Crystal record: Co3Mn2Ru2Ni (P-4m2)

This crystal was derived from Co3Pt2Pd2Ni (P-4m2; itself made from CoPt by substitution) by replacing Pt by Mn, then replacing Pd by Ru.

VASP relaxed the cell in PBEsol, with PBE PAW potentials (Mn_pv, Co, Ni, Ru_pv), a 500 eV cutoff, Gaussian smearing of 0.1 eV. A copy was also relaxed with the machine-learned potential PET-OMat-S.

Computing times, on virtual CPUs of a shared Intel Xeon server
Method | k-points | One run
PBEsol (VASP) | 10×10×5 | not given
v2-sregTM (VASP) | 10×10×5 | not given
PET-OMat-S | n/a | under 1 s on 1 CPU
PBEsol+DMFT (w2dynamics) | 14×14×6 | 14 min on 16 CPUs
One run is the wall time to compute the 8-atom cell from scratch, at fixed geometry with those k-points, plus any analysis of its bands, orbitals and charges, which differs between methods. DMFT's k-points and times are for primitive cells, which can have fewer atoms, and one run covers its bands and all the iterations of its loop.

The formation energy's elemental references include antiferromagnetic fcc Mn. The anisotropy is the energy with the spins across an axis, as a mean over such directions, less that with them along it. Here that axis is the crystal's main axis of symmetry. It is the spin-orbit part alone, with no dipolar or shape energy, for a perfectly ordered crystal at 0 K, from the magnetic force theorem on a finer k-mesh than the one listed (in the first method, 18×18×9). In tests on 17 metals, PBEsol gave the measured sign for 16, but came within a factor of two for only 10. Bulk Co3Mn2Ru2Ni was computed with parallel spins. At its relaxed geometry under PBEsol, one antiparallel start ends within 15 meV per magnetic atom, so the true order is left open.

The crystal is tetragonal (P-4m2). Its primitive cell in POSCAR format:
Co3Mn2Ru2Ni
1.0
3.5245 0 0
0 3.5245 0
0 0 7.1786
Co Ni Ru Mn
3 1 2 2
Direct
0 0 0.5
0.5 0.5 0
0.5 0.5 0.5
0 0 0
0 0.5 0.2517
0.5 0 0.7483
0 0.5 0.7474
0.5 0 0.2526

Method | Formation energy (eV/atom) | Spin moment per atom (μB) | Volume per atom (Å³) | Magnetocrystalline anisotropy (positive for an easy axis), in meV/atom
PBEsol | 0.052 | 0.55 | 11.15 | 0.109
PET-OMat-S | 0.046 | n/a | 11.67 | n/a

It has no band gap in PBEsol, and the states at the Fermi level are mainly Co d, Mn d and Ru d. r2SCAN in the program GPAW has no result, as it didn't converge within the allowed steps. Dynamical mean-field theory (PBEsol+DMFT in w2dynamics; U = 7.3 eV and J = 0.88 eV on Co d; U = 6 eV and J = 0.76 eV on Mn d; U = 8.5 eV and J = 0.93 eV on Ni d; U = 4.7 eV and J = 0.62 eV on Ru d) describes the paramagnet at 600 K. Such results depend on U and J. The paramagnet is a bad metal, in which d electrons of Mn scatter too strongly to form quasiparticles, so it has no mass enhancement. It has unscreened d moments of up to 2.1 μB.

At 0 K, PET-OMat-S finds no imaginary vibration in a supercell of 32 atoms. In PBEsol it is unstable against its elements.